Relaxed structures: InGa3As4

Superlattices of InGa3As4 and InGa3P4 were built with (010) interfaces. Each has n planes of As and then n of P, and n was varied. Indices refer to the conventional cell of the ordered crystal (Pmm2). On the cubic axes of the simpler crystal in which Ga and In aren't told apart, (010) is of the type {110}. Each stands free: its atoms and lattice relaxed, so the two kinds of layer share one in-plane lattice. The two pure crystals are given unstrained, in the same structure.

InGa3As4 (Pmm2), relaxed in PBEsol (VASP):
{"group": "Pmm2", "cell": {"a": 4.076, "b": 8.169, "c": 5.759}, "sites": [["As", "1a", 0, 0, 0.2203], ["As", "1b", 0, 0.5, 0.2585], ["As", "2h", 0.5, 0.2625, 0.7596], ["Ga", "1d", 0.5, 0.5, 0.5017], ["Ga", "2g", 0, 0.2582, 0.0002], ["In", "1c", 0.5, 0, 0.4998]]}

InGa3As4 (Pmm2), relaxed in PBE+D4 (CP2K):
{"group": "Pmm2", "cell": {"a": 4.089, "b": 8.216, "c": 5.789}, "sites": [["As", "1a", 0, 0, 0.218], ["As", "1b", 0, 0.5, 0.2599], ["As", "2h", 0.5, 0.262, 0.7592], ["Ga", "1d", 0.5, 0.5, 0.5041], ["Ga", "2g", 0, 0.2597, 0.0009], ["In", "1c", 0.5, 0, 0.4981]]}

InGa3As2P2 (Pm), 2 + 2 superlattice, relaxed in PBEsol (VASP):
{"group": "Pm", "cell": {"a": 5.657, "b": 3.999, "c": 8.0, "beta": 90.08}, "sites": [["As", "1a", 0.7414, 0, 0.4963], ["As", "1b", 0.2403, 0.5, 0.7409], ["Ga", "1a", 0.0082, 0, 0.2518], ["Ga", "1a", 0.9918, 0, 0.7493], ["Ga", "1b", 0.49, 0.5, 0.4929], ["In", "1b", 0.509, 0.5, 0.0063], ["P", "1a", 0.78, 0, 0.0037], ["P", "1b", 0.2393, 0.5, 0.2588]]}

InGa3As2P2 (Pm), 2 + 2 superlattice, relaxed in r2SCAN (VASP):
{"group": "Pm", "cell": {"a": 5.679, "b": 4.005, "c": 8.012, "beta": 90.08}, "sites": [["As", "1a", 0.7409, 0, 0.4963], ["As", "1b", 0.24, 0.5, 0.7406], ["Ga", "1a", 0.0079, 0, 0.2525], ["Ga", "1a", 0.992, 0, 0.7483], ["Ga", "1b", 0.4903, 0.5, 0.4935], ["In", "1b", 0.5088, 0.5, 0.006], ["P", "1a", 0.7805, 0, 0.0034], ["P", "1b", 0.2396, 0.5, 0.2594]]}

InGa3As2P2 (Pm), 2 + 2 superlattice, relaxed in PBE+D4 (CP2K):
{"group": "Pm", "cell": {"a": 5.683, "b": 4.015, "c": 8.026, "beta": 90.17}, "sites": [["As", "1a", 0.7407, 0, 0.4957], ["As", "1b", 0.2406, 0.5, 0.7412], ["Ga", "1a", 0.0066, 0, 0.2522], ["Ga", "1a", 0.9931, 0, 0.7468], ["Ga", "1b", 0.4911, 0.5, 0.4948], ["In", "1b", 0.5086, 0.5, 0.0072], ["P", "1a", 0.7804, 0, 0.0021], ["P", "1b", 0.2387, 0.5, 0.2599]]}

InGa3As2P2 (Pm), 4 + 4 superlattice, relaxed in PBEsol (VASP):
{"group": "Pm", "cell": {"a": 5.651, "b": 3.993, "c": 16.022, "beta": 90.01}, "sites": [["As", "1a", 0.7408, 0, 0.256], ["As", "1a", 0.7791, 0, 0.997], ["As", "1b", 0.2384, 0.5, 0.1345], ["As", "1b", 0.2408, 0.5, 0.8626], ["Ga", "1a", 0.0071, 0, 0.6277], ["Ga", "1a", 0.0075, 0, 0.3782], ["Ga", "1a", 0.9919, 0, 0.8631], ["Ga", "1a", 0.9919, 0, 0.1303], ["Ga", "1b", 0.4902, 0.5, 0.2578], ["Ga", "1b", 0.5066, 0.5, 0.7426], ["In", "1b", 0.4912, 0.5, 0.999], ["In", "1b", 0.5082, 0.5, 0.5013], ["P", "1a", 0.7424, 0, 0.7437], ["P", "1a", 0.7823, 0, 0.5027], ["P", "1b", 0.2396, 0.5, 0.3746], ["P", "1b", 0.242, 0.5, 0.6289]]}

InGa3P4 (Pmm2), relaxed in PBEsol (VASP):
{"group": "Pmm2", "cell": {"a": 3.915, "b": 7.852, "c": 5.545}, "sites": [["Ga", "1d", 0.5, 0.5, 0.5015], ["Ga", "2g", 0, 0.2584, 0.0003], ["In", "1c", 0.5, 0, 0.5003], ["P", "1a", 0, 0, 0.2185], ["P", "1b", 0, 0.5, 0.2586], ["P", "2h", 0.5, 0.2635, 0.7603]]}
